Relaxed structures: PtCu3

In PtCu3, every Pt atom was replaced by Pd or Au. Each began in the structure of PtCu3, and the atoms and the lattice relaxed within its symmetry.

PtCu3 (Pm-3m), relaxed in PBE (Quantum ESPRESSO):
{"group": "Pm-3m", "cell": {"a": 3.723}, "sites": [["Cu", "3c", 0, 0.5, 0.5], ["Pt", "1a", 0, 0, 0]]}

PtCu3 (Pm-3m), relaxed in LDA (VASP):
{"group": "Pm-3m", "cell": {"a": 3.636}, "sites": [["Cu", "3c", 0, 0.5, 0.5], ["Pt", "1a", 0, 0, 0]]}

PtCu3 (Pm-3m), relaxed in LAK (VASP):
{"group": "Pm-3m", "cell": {"a": 3.749}, "sites": [["Cu", "3c", 0, 0.5, 0.5], ["Pt", "1a", 0, 0, 0]]}

PdCu3 (Pm-3m), relaxed in LAK (VASP):
{"group": "Pm-3m", "cell": {"a": 3.757}, "sites": [["Cu", "3c", 0, 0.5, 0.5], ["Pd", "1a", 0, 0, 0]]}

AuCu3 (Pm-3m), relaxed in PBE (Quantum ESPRESSO):
{"group": "Pm-3m", "cell": {"a": 3.776}, "sites": [["Au", "1a", 0, 0, 0], ["Cu", "3c", 0, 0.5, 0.5]]}

AuCu3 (Pm-3m), relaxed in LDA (VASP):
{"group": "Pm-3m", "cell": {"a": 3.677}, "sites": [["Au", "1a", 0, 0, 0], ["Cu", "3c", 0, 0.5, 0.5]]}

AuCu3 (Pm-3m), relaxed in LAK (VASP):
{"group": "Pm-3m", "cell": {"a": 3.813}, "sites": [["Au", "1a", 0, 0, 0], ["Cu", "3c", 0, 0.5, 0.5]]}
